Cubic Y2NiZn from first principles

The starting structure is a calculated one from the Alexandria database (agm002168870).

How was it computed?
r2SCAN: meta-GGA DFT, gave the structure
PBEsol: plane-wave DFT, relaxed for itself

Computing times, on virtual CPUs of a shared AMD EPYC server
Method | k-points | One run
r2SCAN | 10×10×10 | 28 s on 1 CPU
PBEsol | 10×10×10 | 18 s on 1 CPU
r2SCAN+rVV10 | 10×10×10 | 17 s on 1 CPU
HSE06 | 8×8×8 | 29 s on 4 CPUs
HISS | 8×8×8 | 27 s on 4 CPUs
PBEsol+DMFT (w2dynamics) | 16×16×16 | not given
One run is the wall time to compute the 4-atom cell from scratch, at fixed geometry with those k-points, plus any analysis of its bands, orbitals and charges, which differs between methods. DMFT's k-points and times are for primitive cells, which can have fewer atoms, and one run covers its bands and all the iterations of its loop.

The properties listed below are for a state with no moment on Ni. The plasma energy is the unscreened one, from the bands' slopes on the Fermi surface, which was sampled on a fine grid of its own, and not on the k-mesh. It is not the plasmon's energy, which is shifted by transitions between bands. Among metals that have been measured, Drude fits to optical data mostly come within 10% of such values for simple and noble metals. They are up to about 40% lower for transition metals and their compounds, and lower still for strongly correlated ones. The resistivity is only the part that phonons cause in a perfect, ordered crystal, by the Boltzmann equation with harmonic phonons and no thermal expansion. In tests, half of 74 compounds measured 1.1 to 2 times r2SCAN's value, or 1.2 to 2.1 times PBEsol's, in part from their defects. A quarter measured more, carbides often several times as much, and a few about a third less than was computed.

What does the calculation predict?
Method | Formation energy (eV/atom) | Volume per atom (Å³) | Resistivity from phonons at 300 K (mean over directions), in μΩ cm | Drude plasma energy (mean over directions), in eV
r2SCAN | −0.346 | 20.80 | 29.6 | 4.17
PBEsol | −0.337 | 20.10 | 29.6 | 4.07

It has no band gap in r2SCAN, and the states at the Fermi level are mainly Y d and Ni d. It has none in HSE06 or HISS either. Dynamical mean-field theory (PBEsol+DMFT in w2dynamics; U = 8.5 eV and J = 0.93 eV on Ni d) describes the paramagnet at 600 K. Such results depend on U and J. The paramagnet is a Fermi liquid. It has a mass enhancement of 1.1 and no large unscreened d moment.

What is known of its stability?
At 0 K, r2SCAN finds no imaginary vibration in a supercell of 108 atoms, though the machine-learned potential PET-OMat-S finds a vibration that is very soft or unstable.

Where are the atoms?
The crystal is cubic, Fm-3m (No. 225), with a = 6.930 Å. Its sites are Ni 4a (0, 0, 0); Zn 4b (0, 0, 1/2); Y 8c (1/4, 1/4, 1/4).